Relaxed structures: Bi2InSbTe6

Sheets with different numbers of (100) layers were taken from layered Bi2InSbTe6, stacked as in the bulk. Indices refer to the conventional cell of the ordered crystal (Cm). Each sheet stands free in vacuum, and its atoms and in-plane lattice relaxed.

Bi2InSbTe6 (Cm), relaxed in r2SCAN+D3(BJ) (VASP):
{"group": "Cm", "cell": {"a": 20.844, "b": 4.335, "c": 7.497, "beta": 96.89}, "sites": [["Bi", "2a", 0.0999, 0.5, 0.1984], ["Bi", "2a", 0.4051, 0, 0.8002], ["In", "2a", 0.0945, 0, 0.699], ["Sb", "2a", 0.4021, 0.5, 0.3044], ["Te", "2a", 0.0017, 0, 0.9924], ["Te", "2a", 0.0028, 0.5, 0.5081], ["Te", "2a", 0.1732, 0.5, 0.8772], ["Te", "2a", 0.1775, 0, 0.4044], ["Te", "2a", 0.3208, 0.5, 0.5977], ["Te", "2a", 0.3224, 0, 0.1183]]}

A sheet of Bi2InSbTe6 (Cm), 1 layer, relaxed in r2SCAN+D3(BJ) (VASP):
10
Lattice="7.4817 0 0 0 4.3179 0 0 0 20.3935" pbc="T T F"
Te 4.907 0 6.481
Te 1.354 2.159 6.601
Bi 6.248 2.159 8.099
In 2.497 0 8.206
Te 3.679 2.159 10.128
Te 0.058 0 10.166
Sb 4.954 0 12.194
Bi 1.258 2.159 12.166
Te 2.579 0 13.916
Te 6.134 2.159 13.854

A sheet of Bi2InSbTe6 (Cm), 2 layers, relaxed in r2SCAN+D3(BJ) (VASP):
20
Lattice="7.4866 0 0 0 4.3263 0 0 0 30.3704" pbc="T T F"
Te 4.911 0 6.275
Te 1.362 2.163 6.403
Bi 6.253 2.163 7.888
In 2.505 0 8.008
Te 3.69 2.163 9.927
Te 0.054 0 9.952
Bi 1.254 2.163 11.937
Sb 4.965 0 12.001
Te 2.563 0 13.691
Te 6.154 2.163 13.66
Te 3.644 2.163 16.683
Te 0.081 0 16.773
Bi 4.986 0 18.295
In 1.224 2.163 18.392
Te 2.416 0 20.31
Te 6.285 2.163 20.347
Bi 7.483 0 22.347
Sb 3.689 2.163 22.377
Te 4.872 0 24.031
Te 1.315 2.163 24.095
